Relaxed structures: K2MoO2S2

In K2MoO2S2, one S atom in 8 was replaced by Sb or Te. All runs used one cell of 28 atoms, in which the atoms and the lattice relaxed.

K2MoO2S2 (C2/c), relaxed in r2SCAN:
{"group": "C2/c", "cell": {"a": 11.241, "b": 7.087, "c": 9.738, "beta": 122.22}, "sites": [["K", "8f", 0.2116, 0.0544, 0.8319], ["Mo", "4e", 0, 0.4276, 0.25], ["O", "8f", 0.1514, 0.4334, 0.831], ["S", "8f", 0.0182, 0.2418, 0.4437]]}

Sb substituting for S in K2MoO2S2 (C2/c), 1 in 8, spin-polarized, relaxed in r2SCAN:
28
Lattice="0.1325 -7.0063 -0.1275 -0.6681 3.3464 -8.4079 11.3673 -0.2272 0.3337" pbc="T T T"
S 10.195 -2.117 -7.711
S 4.454 1.328 -7.587
K 1.708 -0.559 -7.162
K 7.501 -4.153 -6.904
O 2.585 -3.214 -6.944
O 8.124 0.194 -6.778
Mo 3.842 -4.212 -6.224
Mo 9.417 -0.78 -6.115
K 0.064 -3.898 -5.766
O 5.175 -3.289 -5.544
O 10.717 0.212 -5.499
K 5.792 -0.644 -5.336
S 8.664 -2.07 -4.478
Sb 2.665 1.341 -4.179
S 2.392 -1.888 -3.926
S 7.927 -5.419 -3.637
O 0.027 -3.909 -2.888
K 5.184 -3.353 -2.743
K 10.653 0.18 -2.654
O 5.74 -0.71 -2.494
Mo 1.399 -3.024 -2.26
Mo 7.026 0.301 -1.876
O 2.577 -4.031 -1.449
K 9.07 -3.311 -1.2
O 8.323 -0.661 -1.204
K 3.405 0.174 -1.068
S 0.647 -1.543 -0.786
S 6.373 -5.363 -0.415

Sb substituting for S in K2MoO2S2 (C2/c), 1 in 8, spin-polarized, relaxed in PBEsol:
28
Lattice="0.1757 -6.8362 -0.2149 -0.774 3.1621 -8.3862 11.3364 -0.2903 0.4483" pbc="T T T"
S 10.095 -2.234 -7.61
S 4.339 1.125 -7.453
K 1.602 -0.604 -7.22
K 7.388 -4.158 -6.912
O 2.495 -3.271 -6.924
O 8.018 0.076 -6.704
Mo 3.758 -4.254 -6.184
Mo 9.316 -0.886 -6.028
K 0.041 -3.841 -5.777
O 5.104 -3.337 -5.51
O 10.627 0.103 -5.421
K 5.714 -0.718 -5.222
S 8.554 -2.153 -4.385
S 2.411 -1.783 -4.033
Sb 2.532 1.134 -4.047
S 7.926 -5.366 -3.67
O 0.053 -3.846 -2.972
K 5.152 -3.396 -2.777
K 10.541 0.057 -2.607
Mo 1.441 -2.959 -2.367
O 5.683 -0.794 -2.406
Mo 6.988 0.209 -1.808
O 2.636 -3.931 -1.527
K 9.102 -3.335 -1.126
O 8.296 -0.743 -1.133
K 3.432 0.127 -0.951
S 0.687 -1.455 -0.923
S 6.402 -5.268 -0.443

Sb substituting for S in K2MoO2S2 (C2/c), 1 in 8, spin-polarized, relaxed in r2SCAN+rVV10:
28
Lattice="0.1208 -6.9644 -0.1039 -0.7109 3.3507 -8.2886 11.153 -0.2133 0.4095" pbc="T T T"
S 9.977 -2.091 -7.55
S 4.358 1.346 -7.506
K 1.67 -0.547 -7.03
O 2.464 -3.175 -6.801
K 7.354 -4.103 -6.733
O 7.913 0.218 -6.615
Mo 3.735 -4.171 -6.101
Mo 9.204 -0.757 -5.951
K -0.015 -3.87 -5.658
O 5.066 -3.254 -5.411
O 10.509 0.224 -5.328
K 5.613 -0.619 -5.224
S 8.448 -2.048 -4.316
Sb 2.589 1.338 -4.083
S 2.314 -1.814 -3.853
S 7.762 -5.354 -3.529
O -0.025 -3.87 -2.833
K 5.088 -3.309 -2.649
K 10.452 0.185 -2.519
O 5.577 -0.676 -2.418
Mo 1.343 -2.987 -2.197
Mo 6.867 0.324 -1.795
O 2.54 -3.992 -1.409
K 8.834 -3.279 -1.099
O 8.163 -0.639 -1.121
K 3.289 0.179 -1.029
S 0.584 -1.537 -0.696
S 6.207 -5.301 -0.307

Te substituting for S in K2MoO2S2 (C2/c), 1 in 8, relaxed in r2SCAN:
28
Lattice="-0.0261 -7.1193 0.0403 -0.3758 3.6072 -8.422 11.3433 0.0427 0.0468" pbc="T T T"
S 4.864 1.857 -7.954
S 10.422 -1.75 -7.871
K 1.904 -0.399 -7.082
K 7.687 -3.853 -6.988
O 2.707 -3.011 -6.955
O 8.343 0.556 -6.942
Mo 4.016 -3.974 -6.316
Mo 9.625 -0.431 -6.274
K 0.18 -3.88 -5.563
O 5.276 -2.995 -5.614
K 6.011 -0.334 -5.607
O 10.902 0.557 -5.607
S 8.832 -1.757 -4.677
Te 3.141 1.56 -4.55
S 7.781 -5.228 -3.637
S 2.086 -1.747 -3.643
K 10.697 0.441 -2.783
O -0.036 -4.013 -2.72
K 5.025 -3.093 -2.737
O 5.752 -0.446 -2.742
Mo 7.011 0.57 -2.08
Mo 1.259 -3.046 -2.047
O 2.525 -4.038 -1.357
O 8.301 -0.401 -1.406
K 8.937 -3.12 -1.335
K 3.31 0.35 -1.295
S 0.46 -1.711 -0.462
S 6.162 -5.235 -0.447

Te substituting for S in K2MoO2S2 (C2/c), 1 in 8, relaxed in PBEsol:
28
Lattice="-0.014 -7.0027 0.029 -0.4421 3.5358 -8.4051 11.2491 0.0235 0.1324" pbc="T T T"
S 4.757 1.779 -7.888
S 10.301 -1.758 -7.786
K 1.848 -0.361 -7.09
K 7.56 -3.783 -6.952
O 2.619 -2.967 -6.912
O 8.215 0.544 -6.865
Mo 3.93 -3.929 -6.266
Mo 9.502 -0.439 -6.195
O 5.205 -2.958 -5.571
K 0.149 -3.791 -5.537
K 5.92 -0.321 -5.516
O 10.786 0.544 -5.525
S 8.707 -1.76 -4.604
Te 3.036 1.507 -4.487
S 7.711 -5.144 -3.584
S 2.083 -1.719 -3.645
O -0.06 -3.965 -2.723
K 4.969 -3.088 -2.716
O 5.66 -0.465 -2.684
K 10.58 0.385 -2.731
Mo 1.247 -3.008 -2.052
Mo 6.931 0.54 -2.02
O 2.518 -3.996 -1.354
O 8.227 -0.431 -1.349
K 8.871 -3.116 -1.244
K 3.274 0.307 -1.241
S 0.454 -1.663 -0.478
S 6.103 -5.152 -0.399

Te substituting for S in K2MoO2S2 (C2/c), 1 in 8, relaxed in r2SCAN+rVV10:
28
Lattice="-0.0173 -7.0948 0.0356 -0.485 3.5908 -8.3139 11.0298 0.0305 0.2022" pbc="T T T"
S 4.639 1.811 -7.808
S 10.083 -1.766 -7.66
K 1.858 -0.387 -6.975
K 7.451 -3.856 -6.805
O 2.509 -3.018 -6.802
O 8.002 0.533 -6.727
Mo 3.824 -3.979 -6.173
Mo 9.29 -0.447 -6.062
K 0.057 -3.863 -5.481
O 5.098 -3.01 -5.479
K 5.724 -0.355 -5.446
O 10.569 0.538 -5.394
S 8.503 -1.773 -4.463
Te 2.948 1.551 -4.394
S 2.008 -1.737 -3.608
S 7.542 -5.203 -3.524
O -0.112 -3.989 -2.671
K 4.897 -3.097 -2.648
O 5.511 -0.444 -2.621
K 10.413 0.429 -2.611
Mo 1.191 -3.03 -2.004
Mo 6.773 0.567 -1.96
O 2.47 -4.012 -1.322
O 8.071 -0.397 -1.292
K 8.596 -3.115 -1.185
K 3.123 0.322 -1.204
S 0.408 -1.687 -0.418
S 5.941 -5.215 -0.326
